Relaxed structures: LuIr

In LuIr, every Lu atom was replaced by Al, Sc or Y. Each began in the structure of LuIr, and the atoms and the lattice relaxed within its symmetry.

ScIr (Pm-3m), held on the lattice of LuIr, relaxed in r2SCAN (VASP):
{"group": "Pm-3m", "cell": {"a": 3.342}, "sites": [["Ir", "1a", 0, 0, 0], ["Sc", "1b", 0.5, 0.5, 0.5]]}

ScIr (Pm-3m), held on the lattice of LuIr, relaxed in PBEsol (VASP):
{"group": "Pm-3m", "cell": {"a": 3.316}, "sites": [["Ir", "1a", 0, 0, 0], ["Sc", "1b", 0.5, 0.5, 0.5]]}

ScIr (Pm-3m), held on the lattice of LuIr, relaxed in LAK (VASP):
{"group": "Pm-3m", "cell": {"a": 3.376}, "sites": [["Ir", "1a", 0, 0, 0], ["Sc", "1b", 0.5, 0.5, 0.5]]}
